Ba2TiMnO6 (Fm-3m)

Ba2TiMnO6 was derived from Sr2TiMnO6 (I4/m; itself made from SrTiO3 by substitution) by replacing Sr by Ba.

Method
Quantum ESPRESSO relaxed the cell in PBEsol, with GBRV 1.5 ultrasoft PBEsol pseudopotentials, cutoffs of 40 Ry for the orbitals and 320 Ry for the density, and Gaussian smearing of 0.02 eV. That geometry also served for the hybrid HSE06 (VASP). A copy was also relaxed with the machine-learned potential SevenNet-l3i5.

Computing times, on virtual CPUs of a shared server
Method | k-points | One run
PBEsol (Quantum ESPRESSO) | 6×6×6 | 2.7 min on 2 CPUs
HSE06 (VASP) | 3×3×3 | not given
SevenNet-l3i5 | n/a | under 1 s on 1 CPU
One run is the wall time to compute the 10-atom cell from scratch, at fixed geometry with those k-points, plus any analysis of its bands, orbitals and charges, which differs between methods.

The formation energy's elemental references include antiferromagnetic fcc Mn. Bulk Ba2TiMnO6 was computed with parallel spins. At its relaxed geometry under PBEsol, one antiparallel start ends about 45 meV per magnetic atom lower, so the moment, gap and stability given are not the ground state's.

Structure
{"space_group": "Fm-3m (No. 225)", "abc_angstrom": [7.852, 7.852, 7.852], "angles": [90, 90, 90], "sites": [["O", "24e", 0, 0, 0.2465], ["Ti", "4b", 0, 0, 0.5], ["Mn", "4a", 0, 0, 0], ["Ba", "8c", 0.25, 0.25, 0.25]]}

Properties
Property | Method and value
Band gap (eV) | PBEsol gives 0.92, HSE06 gives 2.15
Formation energy (eV/atom) | PBEsol gives −2.764
Spin moment per atom (μB) | PBEsol gives 0.30, HSE06 gives 0.30
Volume per atom (Å³) | PBEsol gives 12.10, SevenNet-l3i5 gives 12.87
Bulk modulus (GPa) | SevenNet-l3i5 gives 147

In PBEsol the valence edge is mainly O p and Mn d; the conduction edge is mainly Mn d and Ti d.

Experiment
A sample of this composition has been made, with a cell that fits R-3m (Garcia et al., 2012).

Stability
At 0 K, SevenNet-l3i5 finds it unstable, with imaginary vibration at the zone centre (down to 123i cm⁻¹).